Computed properties of Pt3GeO4 (Cm)

This crystal was modelled from Sn3GeO4 (Cm; itself made from SnO by substitution) by replacing Sn by Pt.

How was it computed?
The geometry is from rev-vdW-DF2 (VASP, 520 eV cutoff) under symmetry constraints. Single-point runs followed with the hybrid HSE06@PBE (GPAW).

Computing times, on virtual CPUs of a shared server
Method | k-points | One run
rev-vdW-DF2 (VASP) | 7×7×3 | not given
revTPSS (VASP) | 7×7×3 | not given
HSE06@PBE (GPAW) | 4×4×2 | 6.3 min on 2 CPUs
One run is the wall time to compute the 8-atom cell from scratch, at fixed geometry with those k-points, plus any analysis of its bands, orbitals and charges, which differs between methods.

An atom moved by 1.1 Å as the cell relaxed, so its bonds may not be those that it was built with. The cell's proportions changed by 64% as it relaxed. A machine-learned potential finds that this structure, once disturbed, distorts and gains at least 214 meV per atom. The HSE06@PBE k-mesh misses a band edge, which was reached by a step of 0.13 eV along the rev-vdW-DF2 bands. Spin-orbit coupling is left out of the properties listed below, though the crystal holds Pt.

Where are the atoms?
The crystal is monoclinic, Cm (No. 8), with a = 5.758 Å, b = 5.156 Å, c = 7.680 Å, β = 109.8°. Its sites are O 4b (0.150, 0.244, 0.270), 4b (0.347, 0.252, 0.733); Ge 2a (0.583, 0, 0.665); Pt 2a (0.268, 0, 0.921), 2a (0.729, 0, 0.077), 2a (0.427, 0, 0.330).

What does the calculation predict?
Method | Band gap (eV) | Formation energy (eV/atom) | Volume per atom (Å³)
rev-vdW-DF2 | 0.14 | −0.249 | 13.41
HSE06@PBE | 0.57 | n/a | n/a